Relaxed structures: Na2Ba2H3F3

Hydrostatic pressure was applied to Na2Ba2H3F3. The atoms and the lattice relaxed at each pressure.

Na2Ba2H3F3 (P-4m2), unstable to distortion according to a learned potential, relaxed in PBEsol (VASP):
{"group": "P-4m2", "cell": {"a": 4.187, "c": 8.444}, "sites": [["Ba", "1a", 0, 0, 0], ["Ba", "1d", 0, 0, 0.5], ["F", "1b", 0.5, 0.5, 0], ["F", "2g", 0, 0.5, 0.2262], ["H", "1c", 0.5, 0.5, 0.5], ["H", "2g", 0, 0.5, 0.7221], ["Na", "2f", 0.5, 0.5, 0.254]]}

Na2Ba2H3F3 (P-4m2), unstable to distortion according to a learned potential, relaxed in PBEsol+D3(BJ) (SIESTA):
{"group": "P-4m2", "cell": {"a": 4.151, "c": 8.305}, "sites": [["Ba", "1a", 0, 0, 0], ["Ba", "1d", 0, 0, 0.5], ["F", "1b", 0.5, 0.5, 0], ["F", "2g", 0, 0.5, 0.235], ["H", "1c", 0.5, 0.5, 0.5], ["H", "2g", 0, 0.5, 0.7303], ["Na", "2f", 0.5, 0.5, 0.2555]]}

Na2Ba2H3F3 (P-4m2), at 3 GPa, relaxed in PBEsol (VASP):
{"group": "P-4m2", "cell": {"a": 4.116, "c": 8.226}, "sites": [["Ba", "1a", 0, 0, 0], ["Ba", "1d", 0, 0, 0.5], ["F", "1b", 0.5, 0.5, 0], ["F", "2g", 0, 0.5, 0.2359], ["H", "1c", 0.5, 0.5, 0.5], ["H", "2g", 0, 0.5, 0.7304], ["Na", "2f", 0.5, 0.5, 0.2561]]}

Na2Ba2H3F3 (P-4m2), at 3 GPa, relaxed in PBEsol+D3(BJ) (SIESTA):
{"group": "P-4m2", "cell": {"a": 4.084, "c": 8.138}, "sites": [["Ba", "1a", 0, 0, 0], ["Ba", "1d", 0, 0, 0.5], ["F", "1b", 0.5, 0.5, 0], ["F", "2g", 0, 0.5, 0.2404], ["H", "1c", 0.5, 0.5, 0.5], ["H", "2g", 0, 0.5, 0.735], ["Na", "2f", 0.5, 0.5, 0.2569]]}

Na2Ba2H3F3 (P-4m2), at 6 GPa, relaxed in PBEsol (VASP):
{"group": "P-4m2", "cell": {"a": 4.057, "c": 8.082}, "sites": [["Ba", "1a", 0, 0, 0], ["Ba", "1d", 0, 0, 0.5], ["F", "1b", 0.5, 0.5, 0], ["F", "2g", 0, 0.5, 0.2397], ["H", "1c", 0.5, 0.5, 0.5], ["H", "2g", 0, 0.5, 0.7336], ["Na", "2f", 0.5, 0.5, 0.2574]]}

Na2Ba2H3F3 (P-4m2), at 6 GPa, relaxed in PBEsol+D3(BJ) (SIESTA):
{"group": "P-4m2", "cell": {"a": 4.027, "c": 8.012}, "sites": [["Ba", "1a", 0, 0, 0], ["Ba", "1d", 0, 0, 0.5], ["F", "1b", 0.5, 0.5, 0], ["F", "2g", 0, 0.5, 0.2417], ["H", "1c", 0.5, 0.5, 0.5], ["H", "2g", 0, 0.5, 0.7362], ["Na", "2f", 0.5, 0.5, 0.258]]}

Na2Ba2H3F3 (P-4m2), at 12 GPa, relaxed in PBEsol (VASP):
{"group": "P-4m2", "cell": {"a": 3.963, "c": 7.873}, "sites": [["Ba", "1a", 0, 0, 0], ["Ba", "1d", 0, 0, 0.5], ["F", "1b", 0.5, 0.5, 0], ["F", "2g", 0, 0.5, 0.2429], ["H", "1c", 0.5, 0.5, 0.5], ["H", "2g", 0, 0.5, 0.7363], ["Na", "2f", 0.5, 0.5, 0.2593]]}

Na2Ba2H3F3 (P-4m2), at 12 GPa, relaxed in PBEsol+D3(BJ) (SIESTA):
{"group": "P-4m2", "cell": {"a": 3.938, "c": 7.819}, "sites": [["Ba", "1a", 0, 0, 0], ["Ba", "1d", 0, 0, 0.5], ["F", "1b", 0.5, 0.5, 0], ["F", "2g", 0, 0.5, 0.2439], ["H", "1c", 0.5, 0.5, 0.5], ["H", "2g", 0, 0.5, 0.7381], ["Na", "2f", 0.5, 0.5, 0.2596]]}
